Relaxed structures: BN

Biaxial strain was applied to BN in the (0001) plane. Positive strain is tensile. The atoms and the rest of the lattice relaxed, so that the only stress is the imposed one.

BN (P63/mmc), -1% biaxial strain in the (0001) plane, relaxed in rev-vdW-DF2 (VASP):
{"group": "P6_3/mmc", "cell": {"a": 2.485, "c": 6.537}, "sites": [["B", "2b", 0, 0, 0.25], ["N", "2d", "1/3", "2/3", 0.75]]}

BN (P63/mmc), +1% biaxial strain in the (0001) plane, relaxed in rev-vdW-DF2 (VASP):
{"group": "P6_3/mmc", "cell": {"a": 2.535, "c": 6.559}, "sites": [["B", "2b", 0, 0, 0.25], ["N", "2d", "1/3", "2/3", 0.75]]}

BN (P63/mmc), +2% biaxial strain in the (0001) plane, relaxed in rev-vdW-DF2 (VASP):
{"group": "P6_3/mmc", "cell": {"a": 2.56, "c": 6.569}, "sites": [["B", "2b", 0, 0, 0.25], ["N", "2d", "1/3", "2/3", 0.75]]}

BN (P63/mmc), +2% biaxial strain in the (0001) plane, other dimensions held, relaxed in rev-vdW-DF2 (VASP):
{"group": "P6_3/mmc", "cell": {"a": 2.56, "c": 6.547}, "sites": [["B", "2b", 0, 0, 0.25], ["N", "2d", "1/3", "2/3", 0.75]]}
